Trigonal Mg3La2O6 from first principles

This crystal was derived from Mg3In2O6 (R3m; itself made from Zn3In2O6 by substitution) by replacing In by La.

Method
The geometry is from HSE06 (our DFT code, 420 eV cutoff) under symmetry constraints. Single-point runs followed with G0W0@HSE06 (VASP).

Computing times, on virtual CPUs of a shared AMD EPYC server
Method | k-points | One run
HSE06 (our DFT code) | 5×5×5 | 70 s on 2 CPUs
r2SCAN (our DFT code) | 9×9×9 | 2.4 min on 1 CPU
r2SCAN+rVV10 (our DFT code) | 9×9×9 | 2.1 min on 4 CPUs
HSEsol (our DFT code) | 5×5×5 | 81 s on 2 CPUs
G0W0@HSE06 (VASP) | 3×3×3 | not given
evGW@r2SCAN (VASP) | 3×3×3 | not given
One run is the wall time to compute the 11-atom cell from scratch, at fixed geometry with those k-points, plus any analysis of its bands, orbitals and charges, which differs between methods. Semilocal runs correct the energies, forces and stresses of HSE06 (our DFT code) and HSEsol (our DFT code) for a coarse k-mesh, and a single run's time leaves them out.

A machine-learned potential finds that this structure, once disturbed, distorts and gains at least 48 meV per atom. The G0W0@HSE06 k-mesh misses a band edge, which was reached by a step of 0.15 eV along the r2SCAN bands. The HSE06 k-mesh is coarse, which can put its gap about 0.05 eV off.

Structure
The crystal is trigonal (R3m). Its primitive cell in JSON:
{"lattice_angstrom": [[1.8723, 3.243, 0.0], [-1.8723, 3.243, 0.0], [0.0, -2.162, 13.803]], "species": ["O", "O", "O", "O", "O", "O", "Mg", "Mg", "Mg", "La", "La"], "fractional": [[0.916, 0.916, 0.748], [0.0825, 0.0825, 0.2474], [0.1809, 0.1809, 0.5428], [0.8007, 0.8007, 0.402], [0.3121, 0.3121, 0.9363], [0.6981, 0.6981, 0.0942], [0.2672, 0.2672, 0.8017], [0.7452, 0.7452, 0.2357], [0.1286, 0.1286, 0.3857], [0.0093, 0.0093, 0.028], [0.8595, 0.8595, 0.5784]]}

Properties
Band gap (eV): HSE06 gives 2.20, G0W0@HSE06 gives 2.78
Formation energy (eV/atom): HSE06 gives −2.841
Volume per atom (Å³): HSE06 gives 15.24
Harmonic-mean electron mass (m_e): HSE06 gives 0.569

In HSE06 the gap is indirect. evGW@r2SCAN tends to overestimate gaps. The self-consistent evGW@r2SCAN in the program VASP gives a band gap of 3.55 eV. Local-orbital LDA in the program CP2K disagrees on the band gap, giving 0.45 eV. PBEsol in our DFT code disagrees on the band gap, giving 0.74 eV. LMBJ in the program VASP has no result, as it failed a test of convergence.

Stability
At 0 K, HSE06 finds it unstable against strain, though PBEsol in our DFT code finds no imaginary vibration at the zone centre.